Orthorhombic Sc2AuZnGe2 from first principles

Sc2AuZnGe2 was modelled from Sc2AuAlGe2 (Pmm2; itself made from GdZnSi by substitution) by replacing Al by Zn.

Method
The geometry is from PBEsol (VASP, 500 eV cutoff) under symmetry constraints. Values from the machine-learned potential MACE-MPA-0 follow a separate relaxation.

Computing times, on virtual CPUs of a shared server
Method | k-points | One run
PBEsol (VASP) | 9×13×5 | 3.2 min on 2 CPUs
rSCAN (VASP) | 9×13×5 | 6.7 min on 4 CPUs
MACE-MPA-0 | n/a | under 1 s on 1 CPU
One run is the wall time to compute the 6-atom cell from scratch, at fixed geometry with those k-points, plus any analysis of its bands, orbitals and charges, which differs between methods.

A machine-learned potential finds that this structure, once disturbed, distorts and gains at least 6 meV per atom. The density of states is a broadened average over interpolated bands, and can be 20% or more from the value at the Fermi level itself.

Structure
The crystal is orthorhombic, Pmm2 (No. 25), with a = 3.239 Å, b = 4.305 Å, c = 7.430 Å. Its sites are Zn 1d (1/2, 1/2, 0.835); Sc 1a (0, 0, 0.673), 1b (0, 1/2, 0.161); Ge 1c (1/2, 0, 0.992), 1d (1/2, 1/2, 0.508); Au 1c (1/2, 0, 0.331).

Stability
At 0 K, MACE-MPA-0 finds it unstable, with imaginary vibration in a supercell of 48 atoms (down to 93i cm⁻¹).

Properties
Property | Method and value
Formation energy (eV/atom) | PBEsol gives −0.638, MACE-MPA-0 gives −0.569
Volume per atom (Å³) | PBEsol gives 17.26, MACE-MPA-0 gives 18.39
Bulk modulus (GPa) | MACE-MPA-0 gives 87
Density of states at E_F (states/eV per atom) | PBEsol gives 0.44

It has no band gap in PBEsol, and the states at the Fermi level are mainly Sc d.